Relaxed structures: CsMgAuTe2

In CsMgAuTe2, every Te atom was replaced by S or Se. Each began in the structure of CsMgAuTe2, and the atoms and the lattice relaxed within its symmetry.

CsMgAuTe2 (Cmme), relaxed in r2SCAN (our DFT code):
{"group": "Cmme", "cell": {"a": 6.928, "b": 15.407, "c": 6.82}, "sites": [["Au", "4d", 0, 0, 0.5], ["Cs", "4g", 0, 0.25, 0.7202], ["Mg", "4a", 0.25, 0, 0], ["Te", "8m", 0, 0.1106, 0.2128]]}

CsMgAuTe2 (Cmme), relaxed in PBEsol (our DFT code):
{"group": "Cmme", "cell": {"a": 6.806, "b": 15.189, "c": 6.653}, "sites": [["Au", "4d", 0, 0, 0.5], ["Cs", "4g", 0, 0.25, 0.7214], ["Mg", "4a", 0.25, 0, 0], ["Te", "8m", 0, 0.115, 0.2144]]}

CsMgAuTe2 (Cmme), relaxed in AM05 (VASP):
{"group": "Cmme", "cell": {"a": 6.942, "b": 15.403, "c": 6.738}, "sites": [["Au", "4d", 0, 0, 0.5], ["Cs", "4g", 0, 0.25, 0.723], ["Mg", "4a", 0.25, 0, 0], ["Te", "8m", 0, 0.1113, 0.214]]}

CsMgAuTe2 (Cmme), relaxed in r2SCAN+SOC (our DFT code):
{"group": "Cmme", "cell": {"a": 6.929, "b": 15.405, "c": 6.804}, "sites": [["Au", "4d", 0, 0, 0.5], ["Cs", "4g", 0, 0.25, 0.7202], ["Mg", "4a", 0.25, 0, 0], ["Te", "8m", 0, 0.1107, 0.2133]]}

CsMgAuS2 (Cmme), relaxed in PBEsol (our DFT code):
{"group": "Cmme", "cell": {"a": 6.349, "b": 14.048, "c": 5.884}, "sites": [["Au", "4d", 0, 0, 0.5], ["Cs", "4g", 0, 0.25, 0.7237], ["Mg", "4a", 0.25, 0, 0], ["S", "8m", 0, 0.1069, 0.2005]]}

CsMgAuS2 (Cmme), relaxed in AM05 (VASP):
{"group": "Cmme", "cell": {"a": 6.439, "b": 14.297, "c": 5.911}, "sites": [["Au", "4d", 0, 0, 0.5], ["Cs", "4g", 0, 0.25, 0.7261], ["Mg", "4a", 0.25, 0, 0], ["S", "8m", 0, 0.1038, 0.2005]]}

CsMgAuS2 (Cmme), relaxed in r2SCAN+SOC (our DFT code):
{"group": "Cmme", "cell": {"a": 6.408, "b": 14.211, "c": 6.005}, "sites": [["Au", "4d", 0, 0, 0.5], ["Cs", "4g", 0, 0.25, 0.7227], ["Mg", "4a", 0.25, 0, 0], ["S", "8m", 0, 0.1033, 0.1998]]}

CsMgAuSe2 (Cmme), relaxed in PBEsol (our DFT code):
{"group": "Cmme", "cell": {"a": 6.509, "b": 14.437, "c": 6.134}, "sites": [["Au", "4d", 0, 0, 0.5], ["Cs", "4g", 0, 0.25, 0.7193], ["Mg", "4a", 0.25, 0, 0], ["Se", "8m", 0, 0.1118, 0.204]]}

CsMgAuSe2 (Cmme), relaxed in AM05 (VASP):
{"group": "Cmme", "cell": {"a": 6.614, "b": 14.695, "c": 6.178}, "sites": [["Au", "4d", 0, 0, 0.5], ["Cs", "4g", 0, 0.25, 0.7215], ["Mg", "4a", 0.25, 0, 0], ["Se", "8m", 0, 0.1084, 0.2037]]}

CsMgAuSe2 (Cmme), relaxed in r2SCAN+SOC (our DFT code):
{"group": "Cmme", "cell": {"a": 6.587, "b": 14.607, "c": 6.268}, "sites": [["Au", "4d", 0, 0, 0.5], ["Cs", "4g", 0, 0.25, 0.7185], ["Mg", "4a", 0.25, 0, 0], ["Se", "8m", 0, 0.1078, 0.2031]]}

CsMgAuSe2 (Cmme), held on the lattice of CsMgAuTe2, relaxed in r2SCAN (our DFT code):
{"group": "Cmme", "cell": {"a": 6.928, "b": 15.407, "c": 6.82}, "sites": [["Au", "4d", 0, 0, 0.5], ["Cs", "4g", 0, 0.25, 0.7355], ["Mg", "4a", 0.25, 0, 0], ["Se", "8m", 0, 0.0931, 0.2057]]}

CsMgAuSe2 (Cmme), held on the lattice of CsMgAuTe2, relaxed in PBEsol (our DFT code):
{"group": "Cmme", "cell": {"a": 6.806, "b": 15.189, "c": 6.653}, "sites": [["Au", "4d", 0, 0, 0.5], ["Cs", "4g", 0, 0.25, 0.7373], ["Mg", "4a", 0.25, 0, 0], ["Se", "8m", 0, 0.0976, 0.2074]]}

CsMgAuSe2 (Cmme), held on the lattice of CsMgAuTe2, relaxed in AM05 (VASP):
{"group": "Cmme", "cell": {"a": 6.94, "b": 15.402, "c": 6.739}, "sites": [["Au", "4d", 0, 0, 0.5], ["Cs", "4g", 0, 0.25, 0.7384], ["Mg", "4a", 0.25, 0, 0], ["Se", "8m", 0, 0.0936, 0.2069]]}

CsMgAuSe2 (Cmme), held on the lattice of CsMgAuTe2, relaxed in r2SCAN+SOC (our DFT code):
{"group": "Cmme", "cell": {"a": 6.929, "b": 15.405, "c": 6.803}, "sites": [["Au", "4d", 0, 0, 0.5], ["Cs", "4g", 0, 0.25, 0.7342], ["Mg", "4a", 0.25, 0, 0], ["Se", "8m", 0, 0.0931, 0.2063]]}
